Relaxed structures: Co3IrGeSi3

In Co3IrGeSi3, every Co atom was replaced by V, Ru or Pd. Each began in the structure of Co3IrGeSi3, and the atoms and the lattice relaxed within its symmetry.

Co3IrGeSi3 (R3), relaxed in rev-vdW-DF2 (VASP):
{"group": "R3", "cell": {"a": 6.429, "c": 7.979}, "sites": [["Co", "9b", 0.0987, 0.6914, 0.5522], ["Ge", "3a", 0, 0, 0.6676], ["Ir", "3a", 0, 0, 0.3539], ["Si", "9b", 0.036, 0.2615, 0.1072]]}

Co3IrGeSi3 (R3), relaxed in HISS (our DFT code):
{"group": "R3", "cell": {"a": 6.314, "c": 7.83}, "sites": [["Co", "9b", 0.0971, 0.6868, 0.5514], ["Ge", "3a", 0, 0, 0.669], ["Ir", "3a", 0, 0, 0.3572], ["Si", "9b", 0.0349, 0.2596, 0.1065]]}

V3IrGeSi3 (R3), relaxed in PBEsol (our DFT code):
{"group": "R3", "cell": {"a": 6.633, "c": 8.316}, "sites": [["Ge", "3a", 0, 0, 0.6529], ["Ir", "3a", 0, 0, 0.3587], ["Si", "9b", 0.0393, 0.2616, 0.1135], ["V", "9b", 0.1054, 0.6853, 0.5493]]}

V3IrGeSi3 (R3), relaxed in N12 (VASP):
{"group": "R3", "cell": {"a": 6.64, "c": 8.303}, "sites": [["Ge", "3a", 0, 0, 0.6524], ["Ir", "3a", 0, 0, 0.3597], ["Si", "9b", 0.0404, 0.2639, 0.1134], ["V", "9b", 0.106, 0.6849, 0.5492]]}

V3IrGeSi3 (R3), relaxed in r2SCAN+rVV10 (our DFT code):
{"group": "R3", "cell": {"a": 6.631, "c": 8.371}, "sites": [["Ge", "3a", 0, 0, 0.6504], ["Ir", "3a", 0, 0, 0.3586], ["Si", "9b", 0.0412, 0.2601, 0.1144], ["V", "9b", 0.1093, 0.6849, 0.5493]]}

V3IrGeSi3 (R3), relaxed in HISS (our DFT code):
{"group": "R3", "cell": {"a": 6.567, "c": 8.396}, "sites": [["Ge", "3a", 0, 0, 0.6471], ["Ir", "3a", 0, 0, 0.3597], ["Si", "9b", 0.0432, 0.2593, 0.1145], ["V", "9b", 0.1174, 0.6822, 0.55]]}

V3IrGeSi3 (R3), relaxed in HSE06 (our DFT code):
{"group": "R3", "cell": {"a": 6.601, "c": 8.424}, "sites": [["Ge", "3a", 0, 0, 0.6473], ["Ir", "3a", 0, 0, 0.3586], ["Si", "9b", 0.0432, 0.2605, 0.1148], ["V", "9b", 0.1163, 0.6829, 0.5499]]}

Ru3IrGeSi3 (R3), relaxed in PBEsol (our DFT code):
{"group": "R3", "cell": {"a": 6.668, "c": 8.303}, "sites": [["Ge", "3a", 0, 0, 0.6641], ["Ir", "3a", 0, 0, 0.3666], ["Ru", "9b", 0.0833, 0.6718, 0.546], ["Si", "9b", 0.0478, 0.2704, 0.1104]]}

Ru3IrGeSi3 (R3), relaxed in N12 (VASP):
{"group": "R3", "cell": {"a": 6.673, "c": 8.328}, "sites": [["Ge", "3a", 0, 0, 0.665], ["Ir", "3a", 0, 0, 0.3722], ["Ru", "9b", 0.0007, 0.7474, 0.8779], ["Si", "9b", 0.0489, 0.2718, 0.1097]]}

Ru3IrGeSi3 (R3), relaxed in r2SCAN+rVV10 (our DFT code):
{"group": "R3", "cell": {"a": 6.677, "c": 8.312}, "sites": [["Ge", "3a", 0, 0, 0.6644], ["Ir", "3a", 0, 0, 0.3684], ["Ru", "9b", 0.0824, 0.6696, 0.5455], ["Si", "9b", 0.0486, 0.2702, 0.1102]]}

Pd3IrGeSi3 (R3), relaxed in PBEsol (our DFT code):
{"group": "R3", "cell": {"a": 6.81, "c": 8.388}, "sites": [["Ge", "3a", 0, 0, 0.6534], ["Ir", "3a", 0, 0, 0.3315], ["Pd", "9b", 0.1116, 0.7144, 0.5585], ["Si", "9b", 0.0473, 0.2726, 0.1133]]}

Pd3IrGeSi3 (R3), relaxed in rev-vdW-DF2 (VASP):
{"group": "R3", "cell": {"a": 6.871, "c": 8.512}, "sites": [["Ge", "3a", 0, 0, 0.6551], ["Ir", "3a", 0, 0, 0.3274], ["Pd", "9b", 0.1141, 0.7178, 0.5603], ["Si", "9b", 0.0508, 0.2742, 0.1122]]}

Pd3IrGeSi3 (R3), relaxed in N12 (VASP):
{"group": "R3", "cell": {"a": 6.82, "c": 8.335}, "sites": [["Ge", "3a", 0, 0, 0.6527], ["Ir", "3a", 0, 0, 0.3336], ["Pd", "9b", 0.1117, 0.7139, 0.5574], ["Si", "9b", 0.0466, 0.2713, 0.1138]]}

Pd3IrGeSi3 (R3), relaxed in r2SCAN+rVV10 (our DFT code):
{"group": "R3", "cell": {"a": 6.834, "c": 8.355}, "sites": [["Ge", "3a", 0, 0, 0.6526], ["Ir", "3a", 0, 0, 0.3305], ["Pd", "9b", 0.114, 0.7182, 0.5588], ["Si", "9b", 0.0476, 0.2722, 0.1135]]}

V3IrGeSi3 (R3), held on the lattice of Co3IrGeSi3, relaxed in r2SCAN (our DFT code):
{"group": "R3", "cell": {"a": 6.379, "c": 7.921}, "sites": [["Ge", "3a", 0, 0, 0.6545], ["Ir", "3a", 0, 0, 0.3574], ["Si", "9b", 0.0364, 0.2597, 0.1133], ["V", "9b", 0.1033, 0.6883, 0.5494]]}

V3IrGeSi3 (R3), held on the lattice of Co3IrGeSi3, relaxed in PBEsol (our DFT code):
{"group": "R3", "cell": {"a": 6.375, "c": 7.911}, "sites": [["Ge", "3a", 0, 0, 0.656], ["Ir", "3a", 0, 0, 0.3574], ["Si", "9b", 0.0354, 0.2607, 0.1126], ["V", "9b", 0.1013, 0.6885, 0.5495]]}

V3IrGeSi3 (R3), held on the lattice of Co3IrGeSi3, relaxed in N12 (VASP):
{"group": "R3", "cell": {"a": 6.401, "c": 7.898}, "sites": [["Ge", "3a", 0, 0, 0.6554], ["Ir", "3a", 0, 0, 0.3576], ["Si", "9b", 0.0371, 0.2631, 0.113], ["V", "9b", 0.1021, 0.6878, 0.5493]]}

V3IrGeSi3 (R3), held on the lattice of Co3IrGeSi3, relaxed in r2SCAN+rVV10 (our DFT code):
{"group": "R3", "cell": {"a": 6.364, "c": 7.906}, "sites": [["Ge", "3a", 0, 0, 0.6547], ["Ir", "3a", 0, 0, 0.3574], ["Si", "9b", 0.0362, 0.2597, 0.1132], ["V", "9b", 0.1031, 0.6885, 0.5494]]}

V3IrGeSi3 (R3), held on the lattice of Co3IrGeSi3, relaxed in HSE06 (our DFT code):
{"group": "R3", "cell": {"a": 6.357, "c": 7.88}, "sites": [["Ge", "3a", 0, 0, 0.6514], ["Ir", "3a", 0, 0, 0.3565], ["Si", "9b", 0.0385, 0.2606, 0.1144], ["V", "9b", 0.1087, 0.6865, 0.5497]]}
